Relaxed structures: Sr2LaCoMnO7

In Sr2LaCoMnO7, one O atom in 28 (next to 1 Co and 1 Mn) was replaced by N or F. All runs used one cell of 48 atoms, in which the atoms and the lattice relaxed.

Sr2LaCoMnO7 (I4mm), spin-polarized, relaxed in PBEsol:
{"group": "I4mm", "cell": {"a": 3.794, "c": 19.777}, "sites": [["Co", "2a", 0, 0, 0.777], ["La", "2a", 0, 0, 0.3633], ["Mn", "2a", 0, 0, 0.5858], ["O", "2a", 0, 0, 0.4844], ["O", "2a", 0, 0, 0.6806], ["O", "2a", 0, 0, 0.8769], ["O", "4b", 0, 0.5, 0.0848], ["O", "4b", 0, 0.5, 0.2818], ["Sr", "2a", 0, 0, 0.0003], ["Sr", "2a", 0, 0, 0.1807]]}

N substituting for O (next to 1 Co and 1 Mn) in Sr2LaCoMnO7 (I4mm), 1 in 28, spin-polarized, relaxed in PBEsol:
48
Lattice="-7.605 0.0001 0.0001 -0.0001 7.605 -0.0001 1.9013 1.9013 -9.8847" pbc="T T T"
Sr -5.699 5.709 -9.877
Sr -1.907 5.709 -9.883
Sr -5.698 9.501 -9.883
Mn 0 3.803 -8.253
O -3.803 1.901 -8.209
O 0 1.913 -8.189
O -5.716 3.8 -8.185
Mn -3.802 3.803 -8.19
O -1.889 3.802 -8.189
O -3.8 5.704 -8.205
O -0.003 5.692 -8.185
O -5.704 7.608 -8.205
Mn -3.803 7.605 -8.203
O -1.901 7.605 -8.209
Mn 0 7.605 -8.19
Sr -5.673 1.871 -6.309
Sr -1.932 1.87 -6.313
O -3.801 3.801 -6.314
Sr -5.673 5.735 -6.31
Sr -1.932 5.735 -6.309
O -3.802 7.606 -6.32
O -0.002 7.606 -6.314
N 0 3.802 -6.244
Co 0 3.803 -4.544
Co -3.803 3.803 -4.411
Co -3.803 7.605 -4.402
Co 0 7.605 -4.411
O -3.804 1.912 -4.324
O 0.003 1.884 -4.287
O -5.687 3.801 -4.288
O -1.918 3.805 -4.287
O -3.802 5.693 -4.323
O -0.002 5.721 -4.288
O -5.715 7.606 -4.323
O -1.891 7.603 -4.324
La -5.715 1.913 -2.709
La -1.89 1.913 -2.719
La -5.716 5.692 -2.711
La -1.889 5.692 -2.709
O -3.803 3.802 -2.442
O 0.001 3.803 -2.417
O -3.803 7.605 -2.427
O 0 7.605 -2.442
O -5.705 1.902 -0.285
O -1.901 1.902 -0.32
O -5.705 5.703 -0.308
O -1.901 5.703 -0.285
Sr -3.808 7.6 0

F substituting for O (next to 1 Co and 1 Mn) in Sr2LaCoMnO7 (I4mm), 1 in 28, spin-polarized, relaxed in PBEsol:
48
Lattice="-7.6057 -0.0001 -0.0004 0.0001 7.6057 0.0004 1.901 1.901 -9.9128" pbc="T T T"
Sr -5.682 5.726 -9.9
Sr -1.924 5.726 -9.91
Sr -5.682 9.484 -9.91
Sr -1.924 9.484 -9.906
Mn -0.001 3.802 -8.389
O -3.803 1.9 -8.232
O 0 1.925 -8.203
O -5.729 3.802 -8.208
Mn -3.803 3.802 -8.219
O -1.878 3.802 -8.203
O -3.803 5.705 -8.235
O 0 5.68 -8.208
O -5.703 7.606 -8.235
Mn -3.803 7.605 -8.213
O -1.903 7.605 -8.232
Mn 0 7.605 -8.219
Sr -5.676 1.872 -6.327
Sr -1.931 1.872 -6.335
O -3.807 3.806 -6.338
F 0.004 3.807 -6.303
Sr -5.675 5.733 -6.328
Sr -1.931 5.733 -6.327
O -3.806 7.603 -6.334
O 0.003 7.601 -6.338
Co -3.804 3.804 -4.413
Co -3.804 7.604 -4.411
Co 0.001 7.604 -4.413
O -3.802 1.901 -4.332
O -0.001 1.911 -4.342
O -5.714 3.801 -4.329
O -1.892 3.801 -4.342
Co 0.001 3.804 -4.296
O -3.801 5.704 -4.322
O -0.002 5.695 -4.328
O -5.704 7.607 -4.322
O -1.902 7.606 -4.332
La -1.91 1.893 -2.756
La -5.697 1.893 -2.72
La -5.696 5.712 -2.727
La -1.91 5.712 -2.719
O -3.797 3.798 -2.433
O -0.006 3.797 -2.401
O -3.799 7.609 -2.43
O -0.004 7.611 -2.433
O -5.701 1.899 -0.305
O -1.904 1.898 -0.323
O -5.702 5.706 -0.324
O -1.903 5.707 -0.305
